Relaxed structures: MgGa2GeN4

In MgGa2GeN4, one Ga atom in 10 (site 2 of 2) was replaced by Si, Sc or Zn. All runs used one cell of 40 atoms, in which the atoms and the lattice relaxed.

Si substituting for Ga (site 2 of 2) in MgGa2GeN4 (I-4), 1 in 10, relaxed in PBEsol:
{"group": "I-4", "cell": {"a": 10.127, "c": 8.993}, "sites": [["Ga", "2d", 0, 0.5, 0.75], ["Ga", "8g", 0.0979, 0.2007, 0.2456], ["Ga", "8g", 0.0983, 0.702, 0.5007], ["Ge", "2c", 0, 0.5, 0.25], ["Ge", "8g", 0.1024, 0.1981, 0.7536], ["Mg", "2b", 0, 0, 0.5], ["Mg", "8g", 0.1015, 0.6987, 0.9995], ["N", "8g", 0.0388, 0.8645, 0.8821], ["N", "8g", 0.0459, 0.3403, 0.6356], ["N", "8g", 0.0544, 0.3583, 0.1285], ["N", "8g", 0.0555, 0.8466, 0.3661], ["N", "8g", 0.2435, 0.7467, 0.6329], ["Si", "2a", 0, 0, 0]]}

Sc substituting for Ga (site 2 of 2) in MgGa2GeN4 (I-4), 1 in 10, relaxed in PBEsol:
{"group": "I-4", "cell": {"a": 10.084, "c": 9.189}, "sites": [["Ga", "2d", 0, 0.5, 0.75], ["Ga", "8g", 0.101, 0.7987, 0.2541], ["Ga", "8g", 0.1012, 0.3012, 0.4997], ["Ge", "2c", 0, 0.5, 0.25], ["Ge", "8g", 0.0995, 0.7979, 0.7462], ["Mg", "2b", 0, 0, 0.5], ["Mg", "8g", 0.099, 0.3006, 0.9999], ["N", "8g", 0.0451, 0.1512, 0.8599], ["N", "8g", 0.0453, 0.6547, 0.629], ["N", "8g", 0.0543, 0.6439, 0.1334], ["N", "8g", 0.0578, 0.1549, 0.3699], ["N", "8g", 0.2407, 0.7475, 0.8694], ["Sc", "2a", 0, 0, 0]]}

Zn substituting for Ga (site 2 of 2) in MgGa2GeN4 (I-4), 1 in 10, spin-polarized, relaxed in PBEsol:
{"group": "I-4", "cell": {"a": 10.035, "c": 9.188}, "sites": [["Ga", "2d", 0, 0.5, 0.75], ["Ga", "8g", 0.1, 0.2, 0.2527], ["Ga", "8g", 0.1001, 0.6981, 0.5001], ["Ge", "2c", 0, 0.5, 0.25], ["Ge", "8g", 0.1002, 0.2003, 0.7474], ["Mg", "2b", 0, 0, 0.5], ["Mg", "8g", 0.0984, 0.7043, 0.0006], ["N", "8g", 0.0438, 0.8534, 0.861], ["N", "8g", 0.0474, 0.3452, 0.6298], ["N", "8g", 0.0539, 0.356, 0.133], ["N", "8g", 0.0574, 0.8445, 0.3705], ["N", "8g", 0.2413, 0.254, 0.8687], ["Zn", "2a", 0, 0, 0]]}
